Computed properties of Rh4Pt5Zn (P4/mmm)

The starting structure is a calculated one from the Alexandria database (agm006111757).

Method
The geometry is from PBEsol (our DFT code, 420 eV cutoff) under symmetry constraints. Single-point runs followed with the hybrid HSE06 (our DFT code) and the hybrid HISS (our DFT code). Values from the machine-learned potential MACE-MPA-0 follow a separate relaxation.

Computing times, on virtual CPUs of a shared AMD EPYC server
Method | k-points | One run
PBEsol (our DFT code) | 13×13×2 | 69 s on 1 CPU
r2SCAN (VASP) | 13×13×2 | not given
HSE06 (our DFT code) | 12×12×2 | 1.7 min on 8 CPUs
HISS (our DFT code) | 12×12×2 | 74 s on 8 CPUs
MACE-MPA-0 | n/a | under 1 s on 1 CPU
One run is the wall time to compute the 10-atom cell from scratch, at fixed geometry with those k-points, plus any analysis of its bands, orbitals and charges, which differs between methods.

HSE06 tends to make a metal's bands too wide and its moments too large, so a GGA is often nearer to measurement. HISS tends to make a metal's bands too wide and its moments too large, so a GGA is often nearer to measurement. HISS is a doubly range-separated hybrid on PBE, with exact exchange only at middle range. The density of states is a broadened average over interpolated bands, and can be 20% or more from the value at the Fermi level itself.

Structure
data_Rh4Pt5Zn
_symmetry_space_group_name_H-M 'P4/mmm'
_symmetry_Int_Tables_number 123
_cell_length_a 2.731
_cell_length_b 2.731
_cell_length_c 19.048
_cell_angle_alpha 90
_cell_angle_beta 90
_cell_angle_gamma 90
loop_
_atom_site_label
_atom_site_fract_x
_atom_site_fract_y
_atom_site_fract_z
Zn1 0 0 0.5
Rh1 0 0 0.1011
Rh2 0 0 0.3005
Pt1 0.5 0.5 0
Pt2 0.5 0.5 0.201
Pt3 0.5 0.5 0.403

Properties
Property | Method and value
Formation energy (eV/atom) | PBEsol gives −0.110, MACE-MPA-0 gives −0.116
Volume per atom (Å³) | PBEsol gives 14.21, MACE-MPA-0 gives 14.81
Bulk modulus (GPa) | PBEsol gives 270, MACE-MPA-0 gives 233
Density of states at E_F (states/eV per atom) | PBEsol gives 1.48, HSE06 gives 0.89, HISS gives 0.80
Shear modulus (GPa) | PBEsol gives 109, MACE-MPA-0 gives 89
Debye temperature from elasticity (K) | PBEsol gives 349, MACE-MPA-0 gives 319

It has no band gap in PBEsol, and the states at the Fermi level are mainly Rh d and Pt d. It has none in HSE06 or HISS either.

Stability
At 0 K, PBEsol finds no imaginary vibration at the zone centre.